Relaxed structures: SnCdO2

In SnCdO2, every Sn atom was replaced by Mg or Pb. Each began in the structure of SnCdO2, and the atoms and the lattice relaxed within its symmetry.

PbCdO2 (C2/m), unstable to distortion according to a learned potential, relaxed in rev-vdW-DF2 (VASP):
{"group": "C2/m", "cell": {"a": 5.027, "b": 4.964, "c": 10.376, "beta": 92.73}, "sites": [["Cd", "4i", 0.2422, 0.5, 0.3974], ["O", "4i", 0.1966, 0.5, 0.1866], ["O", "4i", 0.2329, 0, 0.3846], ["Pb", "4i", 0.2267, 0, 0.1535]]}

PbCdO2 (Cm), held on the lattice of SnCdO2, relaxed in rev-vdW-DF2 (VASP):
{"group": "Cm", "cell": {"a": 5.271, "b": 4.756, "c": 10.354, "beta": 94.49}, "sites": [["Cd", "2a", 0.4498, 0.5, 0.5329], ["Cd", "2a", 0.4757, 0, 0.7375], ["O", "2a", 0.0023, 0, 0.3249], ["O", "2a", 0.004, 0.5, 0.5191], ["O", "2a", 0.0331, 0, 0.7515], ["O", "2a", 0.0861, 0.5, 0.9462], ["Pb", "2a", 0.0189, 0, 0.9832], ["Pb", "2a", 0.4301, 0, 0.2878]]}
